Computed properties of ZrWMo2Si8 (P4/mmm)

ZrWMo2Si8 was built from TiWMo2Si8 (P4/mmm; itself made from WMoSi4 by substitution) by replacing Ti by Zr.

How was it computed?
Our DFT code relaxed the cell in r2SCAN, with our DFT code's soft PAW datasets, plane waves to 500 eV, Gaussian smearing of 0.1 eV. A copy was also relaxed with the hybrid HSE06 (our DFT code).

Computing times, on virtual CPUs of a shared AMD EPYC server
Method | k-points | One run
r2SCAN (our DFT code) | 10×10×2 | 51 s on 1 CPU
MS0 (VASP) | 10×10×2 | not given
r2SCAN+SOC (our DFT code) | 10×10×2 | 56 s on 2 CPUs
HSE06 (our DFT code) | 10×10×2 | 50 s on 4 CPUs
HISS (our DFT code) | 10×10×2 | 52 s on 4 CPUs
One run is the wall time to compute the 12-atom cell from scratch, at fixed geometry with those k-points, plus any analysis of its bands, orbitals and charges, which differs between methods.

The resistivity is only the part that phonons cause in a perfect, ordered crystal, by the Boltzmann equation with harmonic phonons and no thermal expansion. In tests, half of 74 compounds measured 1.1 to 2 times r2SCAN's value, or 1.2 to 2.1 times PBEsol's, in part from their defects. A quarter measured more, carbides often several times as much, and a few about a third less than was computed. Spin-orbit coupling is left out, and can matter with W: in tests with Ta, W, Re, Ir and Pt, leaving it out put the resistivity 4 to 36% low. The mean over directions is the inverse of the mean conductivity, and is near a polycrystal's value. HSE06 tends to make a metal's bands too wide and its moments too large, so a GGA is often nearer to measurement.

What does the calculation predict?
Method | Formation energy (eV/atom) | Volume per atom (Å³) | Resistivity from phonons at 300 K (mean over directions), in μΩ cm | Bulk modulus (GPa)
r2SCAN | −0.399 | 14.10 | 23.9 | n/a
HSE06 | −0.462 | 13.99 | n/a | 200

It has no band gap in r2SCAN, and the states at the Fermi level are mainly Mo d, Si p and Zr d. It has none in HSE06 or HISS either. MS0 in the program VASP disagrees on the formation energy, giving −0.233 eV/atom.

What is known of its stability?
At 0 K, r2SCAN finds no imaginary vibration in a supercell of 384 atoms.

Where are the atoms?
The crystal is tetragonal (P4/mmm). Its primitive cell in POSCAR format:
ZrWMo2Si8
1.0
3.2152 0 0
0 3.2152 0
0 0 16.3647
Si Zr Mo W
8 1 2 1
Direct
0.5 0.5 0.8394
0 0 0.0789
0 0 0.9211
0.5 0.5 0.1606
0.5 0.5 0.3194
0 0 0.6043
0 0 0.3957
0.5 0.5 0.6806
0.5 0.5 0.5
0 0 0.7613
0 0 0.2387
0.5 0.5 0